Relaxed structures: HfTiS4

One point defect at a time was put into HfTiS4: S vacancy (next to 3 Ti); S vacancy (next to 2 Hf and 1 Ti); S interstitial. The perfect cell has 36 atoms. Its lattice was held, and the atoms relaxed.

HfTiS4 (P21/m), relaxed in r2SCAN+D3(BJ):
{"group": "P2_1/m", "cell": {"a": 8.378, "b": 3.529, "c": 8.443, "beta": 92.78}, "sites": [["Hf", "2e", 0.3722, 0.75, 0.1314], ["S", "2e", 0.0759, 0.25, 0.6599], ["S", "2e", 0.1596, 0.25, 0.0971], ["S", "2e", 0.323, 0.75, 0.4234], ["S", "2e", 0.4132, 0.75, 0.834], ["Ti", "2e", 0.1234, 0.25, 0.3837]]}

HfTiS4 (P21/m), relaxed in rVV10:
{"group": "P2_1/m", "cell": {"a": 8.424, "b": 3.567, "c": 8.496, "beta": 93.38}, "sites": [["Hf", "2e", 0.3717, 0.75, 0.1311], ["S", "2e", 0.0773, 0.25, 0.6615], ["S", "2e", 0.1578, 0.25, 0.096], ["S", "2e", 0.3249, 0.75, 0.425], ["S", "2e", 0.4116, 0.75, 0.8325], ["Ti", "2e", 0.124, 0.25, 0.3852]]}

A neutral S vacancy (next to 3 Ti) in HfTiS4 (P21/m), 36-atom cell, spin-polarized, relaxed in r2SCAN+D3(BJ):
35
Lattice="0.3733 0 -8.3701 -8.4434 0 0.0332 0 10.5862 0" pbc="T T T"
S -2.594 0.829 -7.738
S -2.526 4.411 -7.709
S -2.594 7.993 -7.738
Ti -4.902 4.411 -7.353
Ti -4.859 1.192 -7.117
Ti -4.859 7.63 -7.117
S -7.249 0.917 -7.041
S -7.372 4.411 -7.011
S -7.249 7.905 -7.041
S -4.633 9.704 -5.836
S -4.636 2.733 -5.505
S -4.636 6.088 -5.505
Hf -7.062 9.704 -5.286
Hf -7.189 2.686 -5.224
Hf -7.189 6.136 -5.224
S -1.167 9.704 -4.964
S -1.239 2.662 -4.931
S -1.239 6.16 -4.931
S -6.909 0.874 -3.46
S -6.909 7.948 -3.46
S -6.91 4.411 -3.442
Hf -0.976 0.913 -3.203
Hf -0.976 7.909 -3.203
Hf -1.03 4.411 -3.048
S -3.436 0.795 -2.652
S -3.472 4.411 -2.684
S -3.436 8.027 -2.652
S -0.745 2.626 -1.357
S -0.745 6.196 -1.357
S -0.61 9.704 -1.371
Ti -2.837 9.704 -1.068
Ti -3.199 2.643 -0.987
Ti -3.199 6.179 -0.987
S -5.559 2.617 -0.619
S -5.559 6.205 -0.619

A neutral S vacancy (next to 3 Ti) in HfTiS4 (P21/m), 36-atom cell, spin-polarized, relaxed in rVV10:
35
Lattice="0.42 0 -8.4136 -8.4954 0 0.0781 0 10.7021 0" pbc="T T T"
S -2.564 0.835 -7.754
S -2.564 8.084 -7.754
S -2.497 4.459 -7.719
Ti -4.889 4.459 -7.377
S -7.263 0.923 -7.05
Ti -4.851 1.2 -7.121
Ti -4.851 7.718 -7.121
S -7.263 7.995 -7.05
S -7.393 4.459 -7.022
S -4.615 9.81 -5.821
S -4.621 2.764 -5.5
S -4.621 6.154 -5.5
Hf -7.071 9.81 -5.27
Hf -7.206 2.718 -5.213
Hf -7.206 6.2 -5.213
S -1.232 2.691 -4.964
S -1.232 6.227 -4.964
S -1.158 9.81 -4.996
S -6.921 0.885 -3.423
S -6.919 4.459 -3.41
S -6.921 8.034 -3.423
Hf -0.966 0.925 -3.219
Hf -0.966 7.993 -3.219
Hf -1.023 4.459 -3.047
S -3.456 0.802 -2.661
S -3.492 4.459 -2.695
S -3.456 8.116 -2.661
S -0.593 9.81 -1.358
S -0.735 2.655 -1.343
S -0.735 6.264 -1.343
Ti -2.84 9.81 -1.06
Ti -3.221 2.668 -0.978
Ti -3.221 6.251 -0.978
S -5.604 2.646 -0.606
S -5.604 6.273 -0.606

A neutral S vacancy (next to 2 Hf and 1 Ti) in HfTiS4 (P21/m), 36-atom cell, spin-polarized, relaxed in r2SCAN+D3(BJ):
35
Lattice="0.3733 0 -8.3701 -8.4434 0 0.0332 0 10.5862 0" pbc="T T T"
S -2.531 0.807 -7.757
S -2.531 8.015 -7.757
S -2.476 4.411 -7.717
Ti -4.834 4.411 -7.377
Ti -4.893 0.939 -7.257
Ti -4.893 7.883 -7.257
S -7.313 0.9 -6.983
S -7.31 4.411 -6.974
S -7.313 7.922 -6.983
S -4.554 2.64 -5.605
S -4.554 6.182 -5.605
S -4.626 9.704 -5.61
Hf -6.982 2.678 -5.226
Hf -6.982 6.144 -5.226
Hf -7.071 9.704 -5.228
S -1.171 2.76 -4.969
S -1.171 6.062 -4.969
S -1.195 9.704 -4.879
S -6.968 0.874 -3.404
S -6.834 4.411 -3.41
S -6.968 7.947 -3.404
Hf -1.017 1.068 -3.348
Hf -1.017 7.754 -3.348
Hf -0.915 4.411 -2.975
S -3.385 0.804 -2.656
S -3.397 4.411 -2.665
S -3.385 8.018 -2.656
S -0.708 2.543 -1.37
S -0.708 6.279 -1.37
Ti -3.21 2.644 -0.969
Ti -3.21 6.178 -0.969
Ti -3.548 9.704 -0.95
S -5.554 2.649 -0.635
S -5.554 6.173 -0.635
S -5.732 9.704 -0.604

A neutral S vacancy (next to 2 Hf and 1 Ti) in HfTiS4 (P21/m), 36-atom cell, spin-polarized, relaxed in rVV10:
35
Lattice="0.42 0 -8.4136 -8.4954 0 0.0781 0 10.7021 0" pbc="T T T"
S -2.489 0.817 -7.768
S -2.489 8.101 -7.768
S -2.451 4.459 -7.72
Ti -4.828 4.459 -7.402
Ti -4.879 0.95 -7.258
Ti -4.879 7.969 -7.258
S -7.332 0.908 -6.995
S -7.336 4.459 -6.984
S -7.332 8.01 -6.995
S -4.538 2.668 -5.601
S -4.538 6.25 -5.601
S -4.606 9.81 -5.597
Hf -6.995 2.708 -5.215
Hf -6.995 6.21 -5.215
Hf -7.077 9.81 -5.222
S -1.166 2.789 -4.999
S -1.166 6.13 -4.999
S -1.189 9.81 -4.912
S -6.979 0.883 -3.368
Hf -1.003 1.075 -3.363
S -6.845 4.459 -3.375
Hf -1.003 7.844 -3.363
S -6.979 8.035 -3.368
Hf -0.907 4.459 -2.973
S -3.401 0.814 -2.663
S -3.419 4.459 -2.683
S -3.401 8.104 -2.663
S -0.701 2.571 -1.352
S -0.701 6.348 -1.352
Ti -3.227 2.671 -0.97
Ti -3.227 6.248 -0.97
Ti -3.567 9.81 -0.929
S -5.595 2.681 -0.616
S -5.595 6.238 -0.616
S -5.771 9.81 -0.588

A neutral S interstitial in HfTiS4 (P21/m), 36-atom cell, relaxed in r2SCAN+D3(BJ):
37
Lattice="0.3733 0 -8.3701 -8.4434 0 0.0332 0 10.5862 0" pbc="T T T"
S -2.556 0.93 -7.787
S -2.494 4.515 -7.55
S -2.496 7.932 -7.55
Ti -4.969 0.935 -7.409
Ti -4.954 4.467 -7.252
Ti -4.953 7.994 -7.26
S -7.36 0.932 -6.982
S -7.319 4.482 -6.949
S -7.32 7.963 -6.948
S -4.651 2.673 -5.707
S -4.65 9.77 -5.705
S -4.606 6.22 -5.577
Hf -7.119 2.664 -5.169
Hf -7.119 9.78 -5.171
Hf -7.051 6.223 -5.149
S -1.157 2.784 -4.894
S -1.159 9.661 -4.893
S -1.125 6.221 -4.787
S -7.019 0.931 -3.393
S -6.801 4.432 -3.378
S -6.801 8.013 -3.379
Hf -1.272 0.93 -3.15
S -3.624 1.957 -2.963
Hf -0.847 4.475 -2.991
Hf -0.848 7.97 -2.994
S -3.627 10.493 -2.96
S -3.338 4.595 -2.577
S -3.337 7.854 -2.575
S -0.733 2.622 -1.292
S -0.73 9.82 -1.291
S -0.623 6.223 -1.219
Ti -3.112 6.22 -0.859
Ti -3.078 2.873 -0.804
Ti -3.07 9.569 -0.806
S -5.533 2.759 -0.574
S -5.484 6.22 -0.57
S -5.535 9.683 -0.575

A neutral S interstitial in HfTiS4 (P21/m), 36-atom cell, relaxed in rVV10:
37
Lattice="0.42 0 -8.4136 -8.4954 0 0.0781 0 10.7021 0" pbc="T T T"
S -2.521 0.939 -7.799
S -2.454 4.569 -7.561
S -2.458 8.014 -7.558
Ti -4.978 0.948 -7.454
Ti -4.955 4.51 -7.258
Ti -4.954 8.092 -7.267
S -7.384 0.94 -6.994
S -7.342 4.534 -6.958
S -7.343 8.049 -6.957
S -4.643 2.7 -5.713
S -4.642 9.877 -5.709
S -4.592 6.287 -5.57
Hf -7.136 2.692 -5.156
Hf -7.136 9.888 -5.157
Hf -7.061 6.291 -5.133
S -1.148 2.812 -4.921
S -1.15 9.769 -4.919
S -1.115 6.289 -4.82
S -7.026 0.94 -3.362
S -6.811 4.478 -3.345
S -6.811 8.103 -3.346
Hf -1.261 0.941 -3.154
S -3.639 1.982 -2.964
Hf -0.835 4.53 -2.996
Hf -0.837 8.052 -2.998
S -3.641 10.608 -2.959
S -3.353 4.65 -2.586
S -3.353 7.936 -2.584
S -0.71 2.655 -1.275
S -0.707 9.923 -1.275
S -0.604 6.29 -1.209
Ti -3.075 2.905 -0.773
Ti -3.151 6.286 -0.848
Ti -3.066 9.671 -0.776
S -5.578 2.791 -0.572
S -5.529 6.288 -0.556
S -5.581 9.787 -0.571
